Relaxed structures: PdF3

In PdF3, every Pd atom was replaced by Ni or Pt. Each began in the structure of PdF3, and the atoms and the lattice relaxed within its symmetry.

PdF3 (R-3c), relaxed in rMS-RPBEl (VASP):
{"group": "R-3c", "cell": {"a": 5.412, "c": 14.027}, "sites": [["F", "18e", 0, 0.3982, 0.25], ["Pd", "6b", 0, 0, 0]]}

PdF3 (R-3c), relaxed in HSE06 (our DFT code) (doubtful: it relaxed to a cell whose proportions differ from the given one's by over 8%):
{"group": "R-3c", "cell": {"a": 5.435, "c": 13.8}, "sites": [["F", "18e", 0, 0.4201, 0.75], ["Pd", "6b", 0, 0, 0]]}

PdF3 (R-3c), relaxed in HSE12s (our DFT code) (doubtful: it relaxed to a cell whose proportions differ from the given one's by over 8%):
{"group": "R-3c", "cell": {"a": 5.533, "c": 13.694}, "sites": [["F", "18e", 0, 0.4566, 0.25], ["Pd", "6b", 0, 0, 0]]}

PdF3 (R-3c), relaxed in BLYP (SIESTA):
{"group": "R-3c", "cell": {"a": 5.214, "c": 14.338}, "sites": [["F", "18e", 0, 0.3582, 0.75], ["Pd", "6b", 0, 0, 0]]}

NiF3 (R-3c), spin-polarized, relaxed in rMS-RPBEl (VASP):
{"group": "R-3c", "cell": {"a": 4.992, "c": 13.038}, "sites": [["F", "18e", 0, 0.3874, 0.25], ["Ni", "6b", 0, 0, 0]]}

NiF3 (R-3c), spin-polarized, relaxed in HSE06 (our DFT code):
{"group": "R-3c", "cell": {"a": 4.941, "c": 12.856}, "sites": [["F", "18e", 0, 0.3927, 0.25], ["Ni", "6b", 0, 0, 0]]}

NiF3 (R-3c), spin-polarized, relaxed in HSE12s (our DFT code):
{"group": "R-3c", "cell": {"a": 4.989, "c": 12.81}, "sites": [["F", "18e", 0, 0.4057, 0.25], ["Ni", "6b", 0, 0, 0]]}

NiF3 (R-3c), spin-polarized, relaxed in BLYP (SIESTA):
{"group": "R-3c", "cell": {"a": 4.905, "c": 13.214}, "sites": [["F", "18e", 0, 0.3647, 0.25], ["Ni", "6b", 0, 0, 0]]}

PtF3 (R-3c), relaxed in r2SCAN (our DFT code) (doubtful):
{"group": "R-3c", "cell": {"a": 5.079, "c": 14.728}, "sites": [["F", "18e", 0, 0.3569, 0.25], ["Pt", "6b", 0, 0, 0]]}

PtF3 (R-3c), relaxed in PBEsol (our DFT code):
{"group": "R-3c", "cell": {"a": 5.15, "c": 14.508}, "sites": [["F", "18e", 0, 0.3629, 0.25], ["Pt", "6b", 0, 0, 0]]}

PtF3 (R-3c), relaxed in rMS-RPBEl (VASP) (doubtful: it relaxed to a cell whose proportions differ from the given one's by over 8%):
{"group": "R-3c", "cell": {"a": 5.45, "c": 14.354}, "sites": [["F", "18e", 0, 0.3913, 0.25], ["Pt", "6b", 0, 0, 0]]}

PtF3 (R-3c), relaxed in HSE06 (our DFT code) (doubtful: it relaxed to a cell whose proportions differ from the given one's by over 8%):
{"group": "R-3c", "cell": {"a": 5.51, "c": 14.115}, "sites": [["F", "18e", 0, 0.4156, 0.75], ["Pt", "6b", 0, 0, 0]]}

PtF3 (R-3c), relaxed in HSE12s (our DFT code) (doubtful: it relaxed to a cell whose proportions differ from the given one's by over 8%):
{"group": "R-3c", "cell": {"a": 5.618, "c": 13.993}, "sites": [["F", "18e", 0, 0.4482, 0.75], ["Pt", "6b", 0, 0, 0]]}

PtF3 (R-3c), relaxed in BLYP (SIESTA):
{"group": "R-3c", "cell": {"a": 5.259, "c": 14.704}, "sites": [["F", "18e", 0, 0.3548, 0.25], ["Pt", "6b", 0, 0, 0]]}

NiF3 (R-3c), held on the lattice of PdF3, spin-polarized, relaxed in r2SCAN (our DFT code):
{"group": "R-3c", "cell": {"a": 5.091, "c": 14.149}, "sites": [["F", "18e", 0, 0.4319, 0.75], ["Ni", "6b", 0, 0, 0]]}

NiF3 (R-3c), held on the lattice of PdF3, spin-polarized, relaxed in PBEsol (our DFT code):
{"group": "R-3c", "cell": {"a": 5.136, "c": 14.014}, "sites": [["F", "18e", 0, 0.4317, 0.75], ["Ni", "6b", 0, 0, 0]]}

NiF3 (R-3c), held on the lattice of PdF3, spin-polarized, relaxed in rMS-RPBEl (VASP):
{"group": "R-3c", "cell": {"a": 5.413, "c": 14.025}, "sites": [["F", "18e", 0, 0.4557, 0.75], ["Ni", "6b", 0, 0, 0]]}

NiF3 (R-3c), held on the lattice of PdF3, spin-polarized, relaxed in BLYP (SIESTA):
{"group": "R-3c", "cell": {"a": 5.214, "c": 14.338}, "sites": [["F", "18e", 0, 0.4145, 0.75], ["Ni", "6b", 0, 0, 0]]}
